Relaxed structures: PtPdTe4

The outermost plane of Te on both faces of a (110) film of PtPdTe4 was replaced by S or Se. The film has 36 atoms in its cell. They relaxed, at the in-plane lattice that an earlier step gave it.

A (110) film of PtPdTe4, about 12 Å thick (on the ordered crystal's own axes), relaxed in PBEsol:
36
Lattice="7.0025 -0.0004 0 -3.476 10.4294 0 0 0 24.4148" pbc="T T F"
Te 1.319 9.287 6.635
Pt 3.486 7.994 7.086
Te -1.305 6.672 7.178
Te 1.301 4.228 7.626
Pd 3.479 2.911 8.035
Te 5.69 1.534 8.055
Te -2.232 9.756 8.52
Pd 0.024 8.341 8.781
Te 2.226 6.867 9.047
Te 4.81 4.728 9.36
Pt 0.009 3.33 9.761
Te 2.225 1.935 10.103
Te 1.285 10.091 10.375
Pt 3.536 8.735 10.659
Te -1.188 7.407 10.989
Te 1.216 5.002 11.547
Pd 3.501 3.68 11.698
Te 5.779 2.36 11.922
Te -2.252 10.411 12.493
Pd 0.026 9.091 12.717
Te 2.311 7.769 12.868
Te 4.714 5.364 13.426
Pt -0.009 4.036 13.756
Te 2.241 2.68 14.04
Te 4.778 0.407 14.312
Pt 3.518 9.441 14.653
Te -1.284 8.044 15.055
Te 1.3 5.904 15.368
Pd 3.503 4.43 15.633
Te 5.759 3.016 15.894
Te 1.312 0.808 16.36
Pd 0.047 9.861 16.38
Te 2.225 8.543 16.789
Te 4.831 6.099 17.236
Pt 0.04 4.778 17.329
Te 2.207 3.485 17.78

A (110) film of PtPdTe4, about 12 Å thick (on the ordered crystal's own axes), relaxed in r2SCAN:
36
Lattice="7.0025 -0.0004 0 -3.476 10.4294 0 0 0 24.4148" pbc="T T F"
Te 1.273 9.317 6.505
Pt 3.437 8.017 7.001
Te -1.37 6.662 7.092
Te 1.277 4.236 7.545
Te 5.667 1.544 7.978
Pd 3.454 2.919 7.967
Te -2.25 9.768 8.451
Pd 0.002 8.351 8.697
Te 2.203 6.877 8.97
Te 4.81 4.745 9.279
Pt -0.002 3.35 9.716
Te 2.204 1.947 10.071
Te 1.293 10.111 10.304
Pt 3.53 8.752 10.621
Te -1.194 7.429 10.953
Te 1.208 4.997 11.563
Pd 3.489 3.674 11.711
Te 5.772 2.362 11.898
Te -2.246 10.409 12.517
Pd 0.037 9.097 12.704
Te 2.318 7.775 12.852
Te 4.721 5.342 13.462
Pt -0.004 4.019 13.794
Te 2.233 2.66 14.11
Te 4.799 0.395 14.344
Pt 3.528 9.421 14.699
Te -1.284 8.026 15.135
Te 1.323 5.894 15.445
Pd 3.524 4.42 15.718
Te 5.777 3.003 15.964
Te 1.335 0.798 16.437
Pd 0.073 9.853 16.448
Te 2.249 8.535 16.87
Te 4.897 6.109 17.323
Pt 0.09 4.755 17.414
Te 2.253 3.455 17.91

A (110) film of PtPdTe4, about 12 Å thick (on the ordered crystal's own axes), with S for the outermost Te, relaxed in PBEsol:
36
Lattice="7.0025 -0.0004 0 -3.476 10.4294 0 0 0 24.1593" pbc="T T F"
S 1.438 9.237 6.814
Pt 3.383 8.079 7.035
Te -1.399 6.728 7.058
Te 1.326 4.224 7.49
Pd 3.482 2.869 7.915
Te 5.672 1.457 7.971
Te -2.194 9.772 8.403
Pd 0.074 8.357 8.626
Te 2.229 6.838 8.976
Te 4.821 4.73 9.152
Pt -0.003 3.312 9.597
Te 2.213 1.927 9.992
Te 1.32 10.102 10.234
Pt 3.564 8.739 10.541
Te -1.151 7.435 10.841
Te 1.19 4.982 11.403
Pd 3.485 3.681 11.559
Te 5.758 2.364 11.772
Te -2.231 10.408 12.388
Pd 0.041 9.09 12.601
Te 2.337 7.789 12.756
Te 4.677 5.337 13.318
Pt -0.038 4.032 13.618
Te 2.206 2.669 13.925
Te 4.789 0.415 14.167
Pt 3.529 9.46 14.562
Te -1.295 8.041 15.007
Te 1.297 5.934 15.183
Pd 3.452 4.414 15.533
Te 5.721 2.999 15.756
Te 1.33 0.885 16.189
Pd 0.045 9.903 16.244
Te 2.2 8.547 16.67
Pt 0.143 4.693 17.124
Te 4.925 6.043 17.101
S 2.089 3.535 17.345

A (110) film of PtPdTe4, about 12 Å thick (on the ordered crystal's own axes), with S for the outermost Te, relaxed in r2SCAN:
36
Lattice="7.0025 -0.0004 0 -3.476 10.4294 0 0 0 24.1593" pbc="T T F"
S 1.37 8.965 6.595
Pt 3.386 7.98 6.924
Te -1.348 6.663 6.95
Te 1.301 4.108 7.355
Pd 3.486 2.825 7.831
Te 5.725 1.484 7.93
Te -2.201 9.695 8.287
Pd 0.09 8.301 8.566
Te 4.84 4.717 8.976
Te 2.284 6.841 8.979
Pt -0.008 3.285 9.554
Te 2.224 1.909 9.957
Te 1.358 10.112 10.101
Pt 3.579 8.731 10.505
Te -1.116 7.456 10.839
Te 1.16 4.929 11.355
Pd 3.464 3.651 11.574
Te 5.757 2.373 11.8
Te -2.231 10.398 12.359
Pd 0.062 9.12 12.585
Te 2.366 7.842 12.804
Te 4.642 5.316 13.32
Pt -0.052 4.04 13.654
Te 2.169 2.66 14.058
Te 4.779 0.433 14.202
Pt 3.534 9.486 14.605
Te 1.243 5.93 15.181
Te -1.314 8.054 15.183
Pd 3.436 4.471 15.594
Te 5.727 3.076 15.872
Te 1.277 0.858 16.229
Pd 0.041 9.946 16.329
Te 2.225 8.663 16.804
Pt 0.14 4.791 17.235
Te 4.874 6.108 17.209
S 2.156 3.806 17.564

A (110) film of PtPdTe4, about 12 Å thick (on the ordered crystal's own axes), with Se for the outermost Te, relaxed in PBEsol:
36
Lattice="7.0025 -0.0004 0 -3.476 10.4294 0 0 0 24.1593" pbc="T T F"
Se 1.394 9.279 6.691
Pt 3.434 8.044 7.006
Te -1.362 6.701 7.063
Te 1.319 4.227 7.49
Pd 3.479 2.88 7.911
Te 5.672 1.475 7.955
Te -2.207 9.767 8.404
Pd 0.051 8.349 8.642
Te 2.225 6.851 8.949
Te 4.82 4.725 9.177
Pt 0.005 3.322 9.608
Te 2.216 1.931 9.989
Te 1.307 10.098 10.24
Pt 3.551 8.737 10.539
Te -1.168 7.424 10.852
Te 1.205 4.996 11.412
Pd 3.493 3.681 11.562
Te 5.769 2.365 11.775
Te -2.242 10.407 12.384
Pd 0.033 9.09 12.597
Te 2.322 7.775 12.748
Te 4.694 5.347 13.307
Pt -0.025 4.034 13.621
Te 2.219 2.674 13.92
Te 4.786 0.411 14.17
Pt 3.521 9.45 14.551
Te -1.294 8.046 14.983
Te 1.301 5.92 15.211
Pd 3.476 4.422 15.517
Te 5.733 3.004 15.755
Te 1.33 0.867 16.205
Pd 0.047 9.891 16.248
Te 2.207 8.544 16.669
Te 4.888 6.07 17.096
Pt 0.092 4.728 17.153
Se 2.132 3.493 17.468

A (110) film of PtPdTe4, about 12 Å thick (on the ordered crystal's own axes), with Se for the outermost Te, relaxed in r2SCAN:
36
Lattice="7.0025 -0.0004 0 -3.476 10.4294 0 0 0 24.1593" pbc="T T F"
Se 1.353 9.221 6.547
Pt 3.411 8.026 6.912
Te -1.373 6.68 6.959
Te 1.307 4.209 7.399
Pd 3.469 2.875 7.844
Te 5.676 1.492 7.893
Te -2.214 9.751 8.32
Pd 0.048 8.342 8.573
Te 2.233 6.858 8.9
Te 4.84 4.744 9.041
Pt -0.003 3.328 9.558
Te 2.204 1.93 9.956
Te 1.335 10.125 10.143
Pt 3.557 8.751 10.499
Te -1.158 7.452 10.831
Te 1.188 4.969 11.408
Pd 3.475 3.663 11.574
Te 5.76 2.369 11.761
Te -2.234 10.402 12.398
Pd 0.051 9.109 12.585
Te 2.339 7.803 12.752
Te 4.684 5.32 13.328
Pt -0.031 4.02 13.66
Te 2.191 2.646 14.016
Te 4.798 0.412 14.203
Pt 3.53 9.443 14.602
Te -1.314 8.027 15.118
Te 1.293 5.913 15.259
Pd 3.478 4.43 15.587
Te 5.741 3.021 15.84
Te 1.326 0.85 16.267
Pd 0.057 9.896 16.315
Te 2.22 8.562 16.76
Pt 0.116 4.746 17.247
Te 4.9 6.091 17.2
Se 2.173 3.55 17.612
